Relaxed structures: In

The outermost plane of In on both faces of a (10-11) film of In was replaced by Sn or Sb. The film has 4 atoms in its cell. They relaxed, at the in-plane lattice that an earlier step gave it.

A (10-11) film of In, about 12 Å thick, relaxed in PBE (Quantum ESPRESSO):
4
Lattice="3.2626 -0.0522 0 -1.2855 2.9991 0 0 0 21.6413" pbc="T T F"
In 1.114 1.389 6.646
In 2.71 0.318 9.44
In -0.279 2.324 12.202
In 1.317 1.253 14.996

A (10-11) film of In, about 12 Å thick, relaxed in PBE+rVV10L (VASP):
4
Lattice="3.2626 -0.0522 0 -1.2855 2.9991 0 0 0 21.6413" pbc="T T F"
In 1.061 1.425 6.852
In 2.678 0.34 9.525
In -0.247 2.302 12.116
In 1.37 1.217 14.79

A (10-11) film of In, about 12 Å thick, with Sn for the outermost In, relaxed in PBE (Quantum ESPRESSO):
4
Lattice="3.2626 -0.0522 0 -1.2855 2.9991 0 0 0 21.3504" pbc="T T F"
Sn 0.512 1.793 6.506
In -1.091 2.869 9.145
In -1.026 2.825 12.205
Sn 1.919 0.849 14.844

A (10-11) film of In, about 12 Å thick, with Sn for the outermost In, relaxed in PBE+rVV10L (VASP):
4
Lattice="3.2626 -0.0522 0 -1.2855 2.9991 0 0 0 21.3504" pbc="T T F"
Sn 0.534 1.778 6.55
In -1.089 2.867 9.162
In -1.029 2.827 12.188
Sn 1.897 0.864 14.801

A (10-11) film of In, about 12 Å thick, with Sb for the outermost In, relaxed in PBE (Quantum ESPRESSO):
4
Lattice="3.2626 -0.0522 0 -1.2855 2.9991 0 0 0 21.3504" pbc="T T F"
Sb 0.422 1.853 6.459
In 2.561 0.418 9.168
In -0.13 2.224 12.183
Sb 2.009 0.789 14.891

A (10-11) film of In, about 12 Å thick, with Sb for the outermost In, relaxed in PBE+rVV10L (VASP):
4
Lattice="3.2626 -0.0522 0 -1.2855 2.9991 0 0 0 21.3504" pbc="T T F"
Sb 0.417 1.857 6.525
In 2.567 0.415 9.216
In -0.136 2.228 12.135
Sb 2.014 0.786 14.825

A (10-11) film of In, about 12 Å thick, with Sb for the outermost In, relaxed in BLYP (SIESTA):
4
Lattice="3.2626 -0.0522 0 -1.2855 2.9991 0 0 0 21.3504" pbc="T T F"
Sb 0.633 1.712 5.879
In 2.561 0.419 8.715
In -0.13 2.224 12.635
Sb 1.798 0.931 15.472
